Orthorhombic TiWCN from first principles

This crystal was modelled from NbWCN (Pmm2; itself made from WN by substitution) by replacing Nb by Ta, then replacing Ta by Ti.

Quantum ESPRESSO relaxed the cell in PBE, with GBRV 1.5 ultrasoft PBE pseudopotentials, cutoffs of 50 Ry for the orbitals and 400 Ry for the density, and Gaussian smearing of 0.1 eV. A copy was also relaxed with the machine-learned potential PET-MAD-S 1.6.

Computing times, on virtual CPUs of a shared server
Method | k-points | One run
PBE (Quantum ESPRESSO) | 13×12×7 | 2.6 min on 1 CPU
r2SCAN (VASP) | 13×12×7 | not given
PET-MAD-S 1.6 | n/a | under 1 s on 1 CPU
One run is the wall time to compute the 4-atom cell from scratch, at fixed geometry with those k-points, plus any analysis of its bands, orbitals and charges, which differs between methods.

The density of states is a broadened average over interpolated bands, and can be 20% or more from the value at the Fermi level itself. The formation energy's elemental references include diamond-cubic C. The Fermi velocity is from interpolated bands, which at times puts it 10 to 20% too low.

The crystal is orthorhombic (Pmm2). Its primitive cell in fractional coordinates:
a, b, c = 2.796, 2.914, 5.08 Å; α, β, γ = 90°, 90°, 90°
C 0 0.5 0.3245
N 0 0 0.8368
Ti 0.5 0 0.4951
W 0.5 0.5 0.0103

Property | PBE | PET-MAD-S 1.6
Formation energy (eV/atom) | −0.523 | −0.758
Volume per atom (Å³) | 10.34 | 10.20
Bulk modulus (GPa) | n/a | 281
Density of states at E_F (states/eV per atom) | 0.64 | n/a
Mean Fermi velocity (10⁵ m/s) | 2.5 | n/a

It has no band gap in PBE, and the states at the Fermi level are mainly Ti d and W d.

At 0 K, PET-MAD-S 1.6 finds no imaginary vibration in a supercell of 32 atoms.